Relaxed structures: CoCu5

Films of CoCu5 with (001) faces were cut to different thicknesses. Each has the bulk's composition, and bare surfaces. Indices refer to the conventional cell of the ordered crystal (P2/m). On the cubic axes of the simpler crystal in which Co and Cu aren't told apart, (001) is of the type {111}. The in-plane lattice was held at the bulk's, and all atoms relaxed.

The (001) surface of CoCu5 (P2/m), 6.2 Å film, spin-polarized, relaxed in PBEsol (VASP):
6
Lattice="4.3835 0 0 0 2.4732 0 0 0 17.1183" pbc="T T F"
Cu 0.724 0 6.534
Cu 2.921 1.237 6.52
Cu 2.172 0 8.559
Co 4.363 1.237 8.559
Cu 3.62 0 10.584
Cu 1.422 1.237 10.598

The (001) surface of CoCu5 (P2/m), 12.4 Å film, spin-polarized, relaxed in PBEsol (VASP):
12
Lattice="4.3835 0 0 0 2.4732 0 0 0 23.2967" pbc="T T F"
Cu 0.742 0 6.535
Cu 2.939 1.237 6.53
Cu 2.183 0 8.567
Co 4.377 1.237 8.558
Cu 3.63 0 10.604
Cu 1.431 1.237 10.622
Cu 0.673 0 12.693
Cu 2.872 1.237 12.674
Cu 2.12 0 14.73
Co 4.31 1.237 14.739
Cu 3.561 0 16.761
Cu 1.364 1.237 16.767

The (001) surface of CoCu5 (P2/m), 18.5 Å film, spin-polarized, relaxed in PBEsol (VASP):
18
Lattice="4.3835 0 0 0 2.4732 0 0 0 29.4752" pbc="T T F"
Cu 0.733 0 6.53
Cu 2.93 1.237 6.523
Cu 2.176 0 8.562
Co 4.369 1.237 8.555
Cu 3.629 0 10.602
Cu 1.431 1.237 10.62
Cu 0.685 0 12.694
Cu 2.883 1.237 12.678
Cu 2.131 0 14.738
Co 4.323 1.237 14.738
Cu 3.578 0 16.781
Cu 1.38 1.237 16.797
Cu 0.634 0 18.873
Cu 2.832 1.237 18.856
Cu 2.087 0 20.913
Co 4.277 1.237 20.921
Cu 3.529 0 22.945
Cu 1.333 1.237 22.953
